Relaxed structures: AgCuFe2O4

In AgCuFe2O4, every Fe atom was replaced by V, Mn, Co or Ni. Each began in the structure of AgCuFe2O4, and the atoms and the lattice relaxed within its symmetry.

AgCuFe2O4 (P-6m2), spin-polarized, relaxed in PBEsol:
{"group": "P-6m2", "cell": {"a": 2.796, "c": 12.073}, "sites": [["Ag", "1e", "2/3", "1/3", 0], ["Cu", "1b", 0, 0, 0.5], ["Fe", "2h", "1/3", "2/3", 0.2623], ["O", "2g", 0, 0, 0.3475], ["O", "2i", "2/3", "1/3", 0.1802]]}

AgCuFe2O4 (P-6m2), spin-polarized, relaxed in HSE06 (doubtful: the run may have ended in a false, metastable or unconverged electronic or spin state):
{"group": "P-6m2", "cell": {"a": 2.911, "c": 11.688}, "sites": [["Ag", "1e", "2/3", "1/3", 0], ["Cu", "1b", 0, 0, 0.5], ["Fe", "2h", "1/3", "2/3", 0.2607], ["O", "2g", 0, 0, 0.342], ["O", "2i", "2/3", "1/3", 0.1793]]}

AgCuFe2O4 (P-6m2), spin-polarized, relaxed in HSE03 (doubtful: the run may have ended in a false, metastable or unconverged electronic or spin state):
{"group": "P-6m2", "cell": {"a": 2.912, "c": 11.692}, "sites": [["Ag", "1e", "2/3", "1/3", 0], ["Cu", "1b", 0, 0, 0.5], ["Fe", "2h", "1/3", "2/3", 0.2607], ["O", "2g", 0, 0, 0.342], ["O", "2i", "2/3", "1/3", 0.1793]]}

AgCuV2O4 (P-6m2), spin-polarized, relaxed in r2SCAN (doubtful):
{"group": "P-6m2", "cell": {"a": 2.908, "c": 13.061}, "sites": [["Ag", "1e", "2/3", "1/3", 0], ["Cu", "1b", 0, 0, 0.5], ["O", "2g", 0, 0, 0.3594], ["O", "2i", "2/3", "1/3", 0.2002], ["V", "2h", "1/3", "2/3", 0.2739]]}

AgCuV2O4 (P-6m2), spin-polarized, relaxed in HSE06 (doubtful):
{"group": "P-6m2", "cell": {"a": 3.052, "c": 11.837}, "sites": [["Ag", "1e", "2/3", "1/3", 0], ["Cu", "1b", 0, 0, 0.5], ["O", "2g", 0, 0, 0.3446], ["O", "2i", "2/3", "1/3", 0.1761], ["V", "2h", "1/3", "2/3", 0.2605]]}

AgCuV2O4 (P-6m2), spin-polarized, relaxed in HSE03 (doubtful):
{"group": "P-6m2", "cell": {"a": 3.053, "c": 11.842}, "sites": [["Ag", "1e", "2/3", "1/3", 0], ["Cu", "1b", 0, 0, 0.5], ["O", "2g", 0, 0, 0.3446], ["O", "2i", "2/3", "1/3", 0.1762], ["V", "2h", "1/3", "2/3", 0.2605]]}

AgCuMn2O4 (P-6m2), spin-polarized, not the ground state, unstable to distortion according to a learned potential, relaxed in r2SCAN:
{"group": "P-6m2", "cell": {"a": 3.052, "c": 11.81}, "sites": [["Ag", "1e", "2/3", "1/3", 0], ["Cu", "1b", 0, 0, 0.5], ["Mn", "2h", "1/3", "2/3", 0.261], ["O", "2g", 0, 0, 0.3459], ["O", "2i", "2/3", "1/3", 0.1779]]}

AgCuMn2O4 (P-6m2), spin-polarized, not the ground state, unstable to distortion according to a learned potential, relaxed in HSE06:
{"group": "P-6m2", "cell": {"a": 3.083, "c": 11.752}, "sites": [["Ag", "1e", "2/3", "1/3", 0], ["Cu", "1b", 0, 0, 0.5], ["Mn", "2h", "1/3", "2/3", 0.2606], ["O", "2g", 0, 0, 0.3443], ["O", "2i", "2/3", "1/3", 0.1779]]}

AgCuMn2O4 (P-6m2), spin-polarized, not the ground state, unstable to distortion according to a learned potential, relaxed in HSE03:
{"group": "P-6m2", "cell": {"a": 3.084, "c": 11.757}, "sites": [["Ag", "1e", "2/3", "1/3", 0], ["Cu", "1b", 0, 0, 0.5], ["Mn", "2h", "1/3", "2/3", 0.2607], ["O", "2g", 0, 0, 0.3443], ["O", "2i", "2/3", "1/3", 0.1779]]}

AgCuCo2O4 (P-6m2), relaxed in r2SCAN:
{"group": "P-6m2", "cell": {"a": 2.847, "c": 11.768}, "sites": [["Ag", "1e", "2/3", "1/3", 0], ["Co", "2h", "1/3", "2/3", 0.2614], ["Cu", "1b", 0, 0, 0.5], ["O", "2g", 0, 0, 0.3438], ["O", "2i", "2/3", "1/3", 0.18]]}

AgCuCo2O4 (P-6m2), relaxed in HSE06:
{"group": "P-6m2", "cell": {"a": 2.856, "c": 11.713}, "sites": [["Ag", "1e", "2/3", "1/3", 0], ["Co", "2h", "1/3", "2/3", 0.2606], ["Cu", "1b", 0, 0, 0.5], ["O", "2g", 0, 0, 0.3421], ["O", "2i", "2/3", "1/3", 0.1794]]}

AgCuCo2O4 (P-6m2), relaxed in HSE03:
{"group": "P-6m2", "cell": {"a": 2.857, "c": 11.719}, "sites": [["Ag", "1e", "2/3", "1/3", 0], ["Co", "2h", "1/3", "2/3", 0.2607], ["Cu", "1b", 0, 0, 0.5], ["O", "2g", 0, 0, 0.3422], ["O", "2i", "2/3", "1/3", 0.1794]]}

AgCuNi2O4 (P-6m2), spin-polarized, relaxed in r2SCAN:
{"group": "P-6m2", "cell": {"a": 2.92, "c": 11.719}, "sites": [["Ag", "1e", "2/3", "1/3", 0], ["Cu", "1b", 0, 0, 0.5], ["Ni", "2h", "1/3", "2/3", 0.2608], ["O", "2g", 0, 0, 0.346], ["O", "2i", "2/3", "1/3", 0.1777]]}

AgCuNi2O4 (P-6m2), spin-polarized, relaxed in HSE06:
{"group": "P-6m2", "cell": {"a": 2.953, "c": 11.687}, "sites": [["Ag", "1e", "2/3", "1/3", 0], ["Cu", "1b", 0, 0, 0.5], ["Ni", "2h", "1/3", "2/3", 0.2601], ["O", "2g", 0, 0, 0.3458], ["O", "2i", "2/3", "1/3", 0.1767]]}

AgCuNi2O4 (P-6m2), spin-polarized, relaxed in HSE03:
{"group": "P-6m2", "cell": {"a": 2.954, "c": 11.688}, "sites": [["Ag", "1e", "2/3", "1/3", 0], ["Cu", "1b", 0, 0, 0.5], ["Ni", "2h", "1/3", "2/3", 0.26], ["O", "2g", 0, 0, 0.3457], ["O", "2i", "2/3", "1/3", 0.1766]]}

AgCuCo2O4 (P-6m2), held on the lattice of AgCuFe2O4, relaxed in PBEsol:
{"group": "P-6m2", "cell": {"a": 2.797, "c": 12.071}, "sites": [["Ag", "1e", "2/3", "1/3", 0], ["Co", "2h", "1/3", "2/3", 0.2629], ["Cu", "1b", 0, 0, 0.5], ["O", "2g", 0, 0, 0.3458], ["O", "2i", "2/3", "1/3", 0.1827]]}

AgCuCo2O4 (P-6m2), held on the lattice of AgCuFe2O4, relaxed in r2SCAN (doubtful: it relaxed to a cell whose proportions differ from the given one's by over 8%):
{"group": "P-6m2", "cell": {"a": 3.027, "c": 11.972}, "sites": [["Ag", "1e", "2/3", "1/3", 0], ["Co", "2h", "1/3", "2/3", 0.2633], ["Cu", "1b", 0, 0, 0.5], ["O", "2g", 0, 0, 0.3429], ["O", "2i", "2/3", "1/3", 0.1849]]}

AgCuCo2O4 (P-6m2), held on the lattice of AgCuFe2O4, relaxed in HSE06:
{"group": "P-6m2", "cell": {"a": 2.91, "c": 11.689}, "sites": [["Ag", "1e", "2/3", "1/3", 0], ["Co", "2h", "1/3", "2/3", 0.2608], ["Cu", "1b", 0, 0, 0.5], ["O", "2g", 0, 0, 0.3413], ["O", "2i", "2/3", "1/3", 0.1806]]}

AgCuCo2O4 (P-6m2), held on the lattice of AgCuFe2O4, relaxed in HSE03:
{"group": "P-6m2", "cell": {"a": 2.912, "c": 11.693}, "sites": [["Ag", "1e", "2/3", "1/3", 0], ["Co", "2h", "1/3", "2/3", 0.2609], ["Cu", "1b", 0, 0, 0.5], ["O", "2g", 0, 0, 0.3413], ["O", "2i", "2/3", "1/3", 0.1806]]}
